Relaxed structures: TaSn3S2Se6

One point defect at a time was put into TaSn3S2Se6: S vacancy (next to 3 Ta); S-on-Se antisite (site 5 of 6). The perfect cell has 36 atoms. Its lattice was held, and the atoms relaxed.

A neutral S vacancy (next to 3 Ta) in TaSn3S2Se6 (P3m1), 36-atom cell, relaxed in r2SCAN+D3(BJ):
{"group": "P3", "cell": {"a": 6.42, "c": 24.666}, "sites": [["S", "1a", 0, 0, 0.1878], ["S", "1b", "1/3", "2/3", 0.1878], ["S", "1b", "1/3", "2/3", 0.6885], ["S", "1c", "2/3", "1/3", 0.1878], ["S", "1c", "2/3", "1/3", 0.6885], ["Se", "1a", 0, 0, 0.44], ["Se", "1a", 0, 0, 0.9332], ["Se", "1b", "1/3", "2/3", 0.4406], ["Se", "1b", "1/3", "2/3", 0.9323], ["Se", "1c", "2/3", "1/3", 0.4406], ["Se", "1c", "2/3", "1/3", 0.9323], ["Se", "3d", 0, 0.3317, 0.5712], ["Se", "3d", 0.2938, 0, 0.8064], ["Se", "3d", 0.3333, 0, 0.0634], ["Se", "3d", 0.3334, 0, 0.312], ["Sn", "3d", 0, 0.6674, 0.5057], ["Sn", "3d", 0.3334, 0.3334, 0.2469], ["Sn", "3d", 0.334, 0.334, 0.9983], ["Ta", "3d", 0.0002, 0.5952, 0.7489]]}

A neutral S vacancy (next to 3 Ta) in TaSn3S2Se6 (P3m1), 36-atom cell, relaxed in rVV10:
{"group": "P3", "cell": {"a": 6.561, "c": 24.397}, "sites": [["S", "1a", 0, 0, 0.1855], ["S", "1b", "1/3", "2/3", 0.1854], ["S", "1b", "1/3", "2/3", 0.6873], ["S", "1c", "2/3", "1/3", 0.1854], ["S", "1c", "2/3", "1/3", 0.6873], ["Se", "1a", 0, 0, 0.437], ["Se", "1a", 0, 0, 0.9316], ["Se", "1b", "1/3", "2/3", 0.4376], ["Se", "1b", "1/3", "2/3", 0.9305], ["Se", "1c", "2/3", "1/3", 0.4376], ["Se", "1c", "2/3", "1/3", 0.9305], ["Se", "3d", 0, 0.3334, 0.3142], ["Se", "3d", 0, 0.3331, 0.0666], ["Se", "3d", 0.0001, 0.2925, 0.8072], ["Se", "3d", 0.3308, 0, 0.5732], ["Sn", "3d", 0, 0.6666, 0.2466], ["Sn", "3d", 0.3325, 0.3325, 0.5051], ["Sn", "3d", 0.3345, 0.3344, 0.9992], ["Ta", "3d", 0.4063, 0.4062, 0.7485]]}

A neutral S-on-Se antisite (site 5 of 6) in TaSn3S2Se6 (P3m1), 36-atom cell, relaxed in r2SCAN+D3(BJ):
{"group": "P31m", "cell": {"a": 6.42, "c": 24.666}, "sites": [["S", "1a", 0, 0, 0.1882], ["S", "1a", 0, 0, 0.4448], ["S", "1a", 0, 0, 0.6909], ["S", "2b", "1/3", "2/3", 0.1883], ["S", "2b", "1/3", "2/3", 0.6908], ["Se", "1a", 0, 0, 0.9325], ["Se", "2b", "1/3", "2/3", 0.4386], ["Se", "2b", "1/3", "2/3", 0.9325], ["Se", "3c", 0, 0.3328, 0.3124], ["Se", "3c", 0, 0.3333, 0.0632], ["Se", "3c", 0, 0.3335, 0.8084], ["Se", "3c", 0, 0.3345, 0.5692], ["Sn", "3c", 0, 0.6666, 0.2473], ["Sn", "3c", 0, 0.6667, 0.998], ["Sn", "3c", 0, 0.67, 0.504], ["Ta", "3c", 0, 0.6668, 0.7453]]}

A neutral S-on-Se antisite (site 5 of 6) in TaSn3S2Se6 (P3m1), 36-atom cell, relaxed in rVV10:
{"group": "P31m", "cell": {"a": 6.561, "c": 24.397}, "sites": [["S", "1a", 0, 0, 0.1857], ["S", "1a", 0, 0, 0.4417], ["S", "1a", 0, 0, 0.6902], ["S", "2b", "1/3", "2/3", 0.1858], ["S", "2b", "1/3", "2/3", 0.6904], ["Se", "1a", 0, 0, 0.931], ["Se", "2b", "1/3", "2/3", 0.435], ["Se", "2b", "1/3", "2/3", 0.931], ["Se", "3c", 0, 0.3324, 0.3144], ["Se", "3c", 0, 0.3334, 0.0667], ["Se", "3c", 0, 0.3334, 0.8099], ["Se", "3c", 0, 0.3344, 0.5705], ["Sn", "3c", 0, 0.6666, 0.2469], ["Sn", "3c", 0, 0.6666, 0.9991], ["Sn", "3c", 0, 0.6704, 0.5028], ["Ta", "3c", 0, 0.6675, 0.7452]]}
